Computed properties of HfTiS4 (Pmmn)

This crystal was built from HfZrO4 (Pmmn; itself made from HfO2 by substitution) by replacing O by S, then replacing Zr by Ti.

We optimised the atoms and lattice with plane-wave PBEsol in VASP, keeping the symmetry. We then ran revTPSS (VASP) on the result.

Computing times, on virtual CPUs of a shared server
Method | k-points | One run
PBEsol (VASP) | 6×6×2 | 5.7 min on 1 CPU
revTPSS (VASP) | 6×6×2 | 8.6 min on 2 CPUs
One run is the wall time to compute the 12-atom cell from scratch, at fixed geometry with those k-points, plus any analysis of its bands, orbitals and charges, which differs between methods.

An atom moved by 0.8 Å as the cell relaxed, so its bonds may not be those that it was built with. The cell's proportions changed by 52% as it relaxed. The formation energy's elemental references include the S8 molecule. In PBEsol, the conduction edge lies off the points of symmetry and was only roughly located, which at times puts the electron mass 10% or more off.

Property | Method and value
Band gap (eV) | PBEsol gives 0.44, revTPSS gives 0.55
Formation energy (eV/atom) | PBEsol gives −1.346
Volume per atom (Å³) | PBEsol gives 21.93
Harmonic-mean electron mass (m_e) | PBEsol gives 1.280
Harmonic-mean hole mass (m_e) | PBEsol gives 0.31

In PBEsol the gap is indirect; the valence edge is mainly S p; the conduction edge is mainly Ti d. Local-orbital PBE in the program CP2K disagrees on the volume per atom, giving 23.60 Å³. The machine-learned potential MACE-MPA-0 has no result, as it relaxes the parent to another structure.

The crystal is orthorhombic (Pmmn). Its primitive cell in extended XYZ format, in Å:
12
Lattice="4.8986 0 0 0 3.4875 0 0 0 15.4073" pbc="T T T"
S 0 1.744 2.969
S 2.449 0 4.388
S 2.449 0 1.058
S 0 1.744 14.35
S 0 1.744 11.02
S 2.449 0 12.438
S 2.449 0 8.824
S 0 1.744 6.583
Ti 2.449 1.744 2.535
Ti 0 0 12.872
Hf 2.449 1.744 10.449
Hf 0 0 4.958

Hf has 6 S at 2.38 to 2.65 Å; Ti has 6 S at 2.29 to 2.54 Å.